Relaxed structures: Ga2Al2As3Sb

Biaxial strain was applied to Ga2Al2As3Sb in the (001) plane. Positive strain is tensile. Indices refer to the conventional cell of the ordered crystal (C2). On the tetragonal axes of the simpler crystal in which As and Sb aren't told apart, (001) is of the type {101}. The atoms and the rest of the lattice relaxed, so that the only stress is the imposed one.

Ga2Al2As3Sb (C2), relaxed in HSE06 (our DFT code):
{"group": "C2", "cell": {"a": 12.957, "b": 5.802, "c": 5.802, "beta": 116.55}, "sites": [["Al", "4c", 0.1301, 0.1127, 0.3928], ["As", "2b", 0, 0.8764, 0.5], ["As", "4c", 0.25, 0.3751, 0.7505], ["Ga", "4c", 0.1286, 0.6369, 0.8672], ["Sb", "2a", 0, 0.3744, 0]]}

Ga2Al2As3Sb (C2), relaxed in optB86b-vdW (VASP):
{"group": "C2", "cell": {"a": 13.015, "b": 5.829, "c": 5.829, "beta": 116.54}, "sites": [["Al", "4c", 0.1303, 0.1124, 0.3934], ["As", "2b", 0, 0.8766, 0.5], ["As", "4c", 0.25, 0.3751, 0.7507], ["Ga", "4c", 0.1285, 0.637, 0.867], ["Sb", "2a", 0, 0.3744, 0]]}

Ga2Al2As3Sb (C2), relaxed in r2SCAN+rVV10 (our DFT code):
{"group": "C2", "cell": {"a": 12.902, "b": 5.777, "c": 5.777, "beta": 116.56}, "sites": [["Al", "4c", 0.1303, 0.1123, 0.3934], ["As", "2b", 0, 0.8759, 0.5], ["As", "4c", 0.25, 0.3751, 0.7513], ["Ga", "4c", 0.1286, 0.6371, 0.8669], ["Sb", "2a", 0, 0.3751, 0]]}

Ga2Al2As3Sb (C2), relaxed in HISS (our DFT code):
{"group": "C2", "cell": {"a": 12.888, "b": 5.77, "c": 5.77, "beta": 116.57}, "sites": [["Al", "4c", 0.1301, 0.1126, 0.3928], ["As", "2b", 0, 0.8754, 0.5], ["As", "4c", 0.25, 0.3751, 0.7515], ["Ga", "4c", 0.1286, 0.6369, 0.8672], ["Sb", "2a", 0, 0.3754, 0]]}

Ga2Al2As3Sb (C2), relaxed in rev-vdW-DF2 (CP2K):
{"group": "C2", "cell": {"a": 13.094, "b": 5.867, "c": 5.858, "beta": 116.47}, "sites": [["Al", "4c", 0.1302, 0.1119, 0.3936], ["As", "2b", 0, 0.8773, 0.5], ["As", "4c", 0.2496, 0.3756, 0.7484], ["Ga", "4c", 0.1284, 0.638, 0.8687], ["Sb", "2a", 0, 0.3718, 0]]}

Ga2Al2As3Sb (C2), -1% biaxial strain in the (001) plane, relaxed in HSE06 (our DFT code):
{"group": "C2", "cell": {"a": 12.828, "b": 5.744, "c": 5.836, "beta": 116.39}, "sites": [["Al", "4c", 0.1303, 0.1135, 0.3932], ["As", "2b", 0, 0.8757, 0.5], ["As", "4c", 0.2499, 0.8745, 0.249], ["Ga", "4c", 0.1286, 0.6376, 0.8671], ["Sb", "2a", 0, 0.3731, 0]]}

Ga2Al2As3Sb (C2), -1% biaxial strain in the (001) plane, relaxed in PBEsol (our DFT code):
{"group": "C2", "cell": {"a": 12.79, "b": 5.728, "c": 5.823, "beta": 116.41}, "sites": [["Al", "4c", 0.1306, 0.1132, 0.3939], ["As", "2b", 0, 0.8749, 0.5], ["As", "4c", 0.2498, 0.8745, 0.2475], ["Ga", "4c", 0.1285, 0.6379, 0.8668], ["Sb", "2a", 0, 0.3738, 0]]}

Ga2Al2As3Sb (C2), -1% biaxial strain in the (001) plane, relaxed in r2SCAN (our DFT code):
{"group": "C2", "cell": {"a": 12.814, "b": 5.738, "c": 5.829, "beta": 116.39}, "sites": [["Al", "4c", 0.1304, 0.1132, 0.3937], ["As", "2b", 0, 0.8753, 0.5], ["As", "4c", 0.2499, 0.8746, 0.2484], ["Ga", "4c", 0.1286, 0.6378, 0.867], ["Sb", "2a", 0, 0.3736, 0]]}

Ga2Al2As3Sb (C2), -1% biaxial strain in the (001) plane, relaxed in optB86b-vdW (VASP):
{"group": "C2", "cell": {"a": 12.885, "b": 5.771, "c": 5.865, "beta": 116.38}, "sites": [["Al", "4c", 0.1305, 0.1133, 0.3938], ["As", "2b", 0, 0.8758, 0.5], ["As", "4c", 0.2498, 0.8745, 0.2487], ["Ga", "4c", 0.1284, 0.6377, 0.867], ["Sb", "2a", 0, 0.3731, 0]]}

Ga2Al2As3Sb (C2), -1% biaxial strain in the (001) plane, relaxed in r2SCAN+rVV10 (our DFT code):
{"group": "C2", "cell": {"a": 12.773, "b": 5.72, "c": 5.812, "beta": 116.4}, "sites": [["Al", "4c", 0.1305, 0.1131, 0.3938], ["As", "2b", 0, 0.8751, 0.5], ["As", "4c", 0.2498, 0.8745, 0.2481], ["Ga", "4c", 0.1286, 0.6379, 0.8669], ["Sb", "2a", 0, 0.3737, 0]]}

Ga2Al2As3Sb (C2), -1% biaxial strain in the (001) plane, relaxed in mBEEF (VASP):
{"group": "C2", "cell": {"a": 12.825, "b": 5.738, "c": 5.834, "beta": 116.5}, "sites": [["Al", "4c", 0.1298, 0.1137, 0.3886], ["As", "2b", 0, 0.8809, 0.5], ["As", "4c", 0.2487, 0.8692, 0.2489], ["Ga", "4c", 0.1294, 0.6368, 0.8572], ["Sb", "2a", 0, 0.3796, 0]]}

Ga2Al2As3Sb (C2), -1% biaxial strain in the (001) plane, relaxed in HISS (our DFT code):
{"group": "C2", "cell": {"a": 12.76, "b": 5.712, "c": 5.802, "beta": 116.4}, "sites": [["Al", "4c", 0.1302, 0.1134, 0.3932], ["As", "2b", 0, 0.8747, 0.5], ["As", "4c", 0.2499, 0.8746, 0.248], ["Ga", "4c", 0.1286, 0.6376, 0.8672], ["Sb", "2a", 0, 0.3742, 0]]}

Ga2Al2As3Sb (C2), -2% biaxial strain in the (001) plane, relaxed in HSE06 (our DFT code):
{"group": "C2", "cell": {"a": 12.698, "b": 5.686, "c": 5.87, "beta": 116.2}, "sites": [["Al", "4c", 0.1304, 0.1144, 0.3936], ["As", "2b", 0, 0.8748, 0.5], ["As", "4c", 0.2497, 0.8739, 0.2484], ["Ga", "4c", 0.1285, 0.6385, 0.8671], ["Sb", "2a", 0, 0.3716, 0]]}

Ga2Al2As3Sb (C2), -2% biaxial strain in the (001) plane, relaxed in PBEsol (our DFT code):
{"group": "C2", "cell": {"a": 12.661, "b": 5.67, "c": 5.859, "beta": 116.22}, "sites": [["Al", "4c", 0.1308, 0.1143, 0.3945], ["As", "2b", 0, 0.874, 0.5], ["As", "4c", 0.2496, 0.8739, 0.2468], ["Ga", "4c", 0.1284, 0.6388, 0.8667], ["Sb", "2a", 0, 0.3721, 0]]}

Ga2Al2As3Sb (C2), -2% biaxial strain in the (001) plane, relaxed in r2SCAN (our DFT code):
{"group": "C2", "cell": {"a": 12.684, "b": 5.68, "c": 5.863, "beta": 116.21}, "sites": [["Al", "4c", 0.1306, 0.1141, 0.3941], ["As", "2b", 0, 0.8745, 0.5], ["As", "4c", 0.2497, 0.874, 0.2479], ["Ga", "4c", 0.1285, 0.6386, 0.867], ["Sb", "2a", 0, 0.3721, 0]]}

Ga2Al2As3Sb (C2), -2% biaxial strain in the (001) plane, relaxed in optB86b-vdW (VASP):
{"group": "C2", "cell": {"a": 12.755, "b": 5.713, "c": 5.901, "beta": 116.2}, "sites": [["Al", "4c", 0.1307, 0.1143, 0.3944], ["As", "2b", 0, 0.8748, 0.5], ["As", "4c", 0.2496, 0.874, 0.2481], ["Ga", "4c", 0.1283, 0.6386, 0.867], ["Sb", "2a", 0, 0.3714, 0]]}

Ga2Al2As3Sb (C2), -2% biaxial strain in the (001) plane, relaxed in r2SCAN+rVV10 (our DFT code):
{"group": "C2", "cell": {"a": 12.644, "b": 5.662, "c": 5.847, "beta": 116.22}, "sites": [["Al", "4c", 0.1307, 0.1141, 0.3943], ["As", "2b", 0, 0.8741, 0.5], ["As", "4c", 0.2497, 0.8739, 0.2476], ["Ga", "4c", 0.1285, 0.6388, 0.8669], ["Sb", "2a", 0, 0.3722, 0]]}

Ga2Al2As3Sb (C2), -2% biaxial strain in the (001) plane, relaxed in mBEEF (VASP):
{"group": "C2", "cell": {"a": 12.696, "b": 5.68, "c": 5.871, "beta": 116.24}, "sites": [["Al", "4c", 0.13, 0.114, 0.3947], ["As", "2b", 0, 0.8733, 0.5], ["As", "4c", 0.2499, 0.3757, 0.7495], ["Ga", "4c", 0.1292, 0.6384, 0.8715], ["Sb", "2a", 0, 0.3705, 0]]}

Ga2Al2As3Sb (C2), -2% biaxial strain in the (001) plane, relaxed in HISS (our DFT code):
{"group": "C2", "cell": {"a": 12.631, "b": 5.655, "c": 5.835, "beta": 116.22}, "sites": [["Al", "4c", 0.1304, 0.1143, 0.3937], ["As", "2b", 0, 0.8738, 0.5], ["As", "4c", 0.2497, 0.874, 0.2475], ["Ga", "4c", 0.1286, 0.6385, 0.8672], ["Sb", "2a", 0, 0.3726, 0]]}

Ga2Al2As3Sb (C2), -3% biaxial strain in the (001) plane, relaxed in HSE06 (our DFT code):
{"group": "C2", "cell": {"a": 12.569, "b": 5.628, "c": 5.904, "beta": 115.99}, "sites": [["Al", "4c", 0.1306, 0.1155, 0.3941], ["As", "2b", 0, 0.8738, 0.5], ["As", "4c", 0.2495, 0.8731, 0.2479], ["Ga", "4c", 0.1284, 0.6395, 0.8671], ["Sb", "2a", 0, 0.37, 0]]}

Ga2Al2As3Sb (C2), -3% biaxial strain in the (001) plane, relaxed in PBEsol (our DFT code):
{"group": "C2", "cell": {"a": 12.532, "b": 5.612, "c": 5.896, "beta": 116.01}, "sites": [["Al", "4c", 0.131, 0.1155, 0.3952], ["As", "2b", 0, 0.8729, 0.5], ["As", "4c", 0.2493, 0.8733, 0.2462], ["Ga", "4c", 0.1282, 0.6398, 0.8667], ["Sb", "2a", 0, 0.3701, 0]]}

Ga2Al2As3Sb (C2), -3% biaxial strain in the (001) plane, relaxed in r2SCAN (our DFT code):
{"group": "C2", "cell": {"a": 12.555, "b": 5.622, "c": 5.897, "beta": 116.0}, "sites": [["Al", "4c", 0.1307, 0.1152, 0.3946], ["As", "2b", 0, 0.8734, 0.5], ["As", "4c", 0.2495, 0.8733, 0.2474], ["Ga", "4c", 0.1284, 0.6396, 0.867], ["Sb", "2a", 0, 0.3704, 0]]}

Ga2Al2As3Sb (C2), -3% biaxial strain in the (001) plane, relaxed in optB86b-vdW (VASP):
{"group": "C2", "cell": {"a": 12.625, "b": 5.654, "c": 5.938, "beta": 115.98}, "sites": [["Al", "4c", 0.1309, 0.1155, 0.3951], ["As", "2b", 0, 0.8736, 0.5], ["As", "4c", 0.2494, 0.8733, 0.2474], ["Ga", "4c", 0.1282, 0.6396, 0.8671], ["Sb", "2a", 0, 0.3695, 0]]}

Ga2Al2As3Sb (C2), -3% biaxial strain in the (001) plane, relaxed in r2SCAN+rVV10 (our DFT code):
{"group": "C2", "cell": {"a": 12.515, "b": 5.604, "c": 5.883, "beta": 116.01}, "sites": [["Al", "4c", 0.1308, 0.1152, 0.3948], ["As", "2b", 0, 0.8731, 0.5], ["As", "4c", 0.2495, 0.8732, 0.247], ["Ga", "4c", 0.1284, 0.6398, 0.8669], ["Sb", "2a", 0, 0.3704, 0]]}

Ga2Al2As3Sb (C2), -3% biaxial strain in the (001) plane, relaxed in HISS (our DFT code):
{"group": "C2", "cell": {"a": 12.502, "b": 5.597, "c": 5.869, "beta": 116.01}, "sites": [["Al", "4c", 0.1306, 0.1153, 0.3941], ["As", "2b", 0, 0.8729, 0.5], ["As", "4c", 0.2495, 0.8732, 0.247], ["Ga", "4c", 0.1285, 0.6395, 0.8671], ["Sb", "2a", 0, 0.3711, 0]]}

Ga2Al2As3Sb (C2), -3% biaxial strain in the (001) plane, relaxed in rev-vdW-DF2 (CP2K):
{"group": "C2", "cell": {"a": 12.702, "b": 5.691, "c": 5.963, "beta": 115.92}, "sites": [["Al", "4c", 0.1304, 0.1151, 0.3957], ["As", "2b", 0, 0.8731, 0.5], ["As", "4c", 0.2499, 0.875, 0.2502], ["Ga", "4c", 0.1285, 0.6398, 0.8703], ["Sb", "2a", 0, 0.3669, 0]]}

Ga2Al2As3Sb (C2), -3% biaxial strain in the (001) plane, other dimensions held, relaxed in HSE06 (our DFT code):
{"group": "C2", "cell": {"a": 12.569, "b": 5.628, "c": 5.768, "beta": 115.86}, "sites": [["Al", "4c", 0.1306, 0.1145, 0.3941], ["As", "2b", 0, 0.8743, 0.5], ["As", "4c", 0.2497, 0.8736, 0.2482], ["Ga", "4c", 0.1286, 0.6391, 0.8671], ["Sb", "2a", 0, 0.3711, 0]]}

Ga2Al2As3Sb (C2), -3% biaxial strain in the (001) plane, other dimensions held, relaxed in PBEsol (our DFT code):
{"group": "C2", "cell": {"a": 12.532, "b": 5.612, "c": 5.752, "beta": 115.89}, "sites": [["Al", "4c", 0.131, 0.1144, 0.3951], ["As", "2b", 0, 0.8735, 0.5], ["As", "4c", 0.2496, 0.8738, 0.2466], ["Ga", "4c", 0.1284, 0.6393, 0.8668], ["Sb", "2a", 0, 0.3714, 0]]}

Ga2Al2As3Sb (C2), -3% biaxial strain in the (001) plane, other dimensions held, relaxed in r2SCAN (our DFT code):
{"group": "C2", "cell": {"a": 12.555, "b": 5.622, "c": 5.761, "beta": 115.86}, "sites": [["Al", "4c", 0.1307, 0.1143, 0.3947], ["As", "2b", 0, 0.8739, 0.5], ["As", "4c", 0.2497, 0.8738, 0.2477], ["Ga", "4c", 0.1286, 0.6392, 0.867], ["Sb", "2a", 0, 0.3715, 0]]}

Ga2Al2As3Sb (C2), -3% biaxial strain in the (001) plane, other dimensions held, relaxed in optB86b-vdW (VASP):
{"group": "C2", "cell": {"a": 12.625, "b": 5.654, "c": 5.794, "beta": 115.85}, "sites": [["Al", "4c", 0.1309, 0.1144, 0.395], ["As", "2b", 0, 0.8743, 0.5], ["As", "4c", 0.2496, 0.8738, 0.2477], ["Ga", "4c", 0.1284, 0.6392, 0.867], ["Sb", "2a", 0, 0.3708, 0]]}

Ga2Al2As3Sb (C2), -3% biaxial strain in the (001) plane, other dimensions held, relaxed in r2SCAN+rVV10 (our DFT code):
{"group": "C2", "cell": {"a": 12.515, "b": 5.604, "c": 5.743, "beta": 115.87}, "sites": [["Al", "4c", 0.1308, 0.1142, 0.3949], ["As", "2b", 0, 0.8737, 0.5], ["As", "4c", 0.2497, 0.8738, 0.2473], ["Ga", "4c", 0.1286, 0.6394, 0.867], ["Sb", "2a", 0, 0.3716, 0]]}

Ga2Al2As3Sb (C2), -3% biaxial strain in the (001) plane, other dimensions held, relaxed in HISS (our DFT code):
{"group": "C2", "cell": {"a": 12.502, "b": 5.597, "c": 5.735, "beta": 115.87}, "sites": [["Al", "4c", 0.1306, 0.1144, 0.3942], ["As", "2b", 0, 0.8733, 0.5], ["As", "4c", 0.2497, 0.8738, 0.2474], ["Ga", "4c", 0.1286, 0.6391, 0.8672], ["Sb", "2a", 0, 0.372, 0]]}
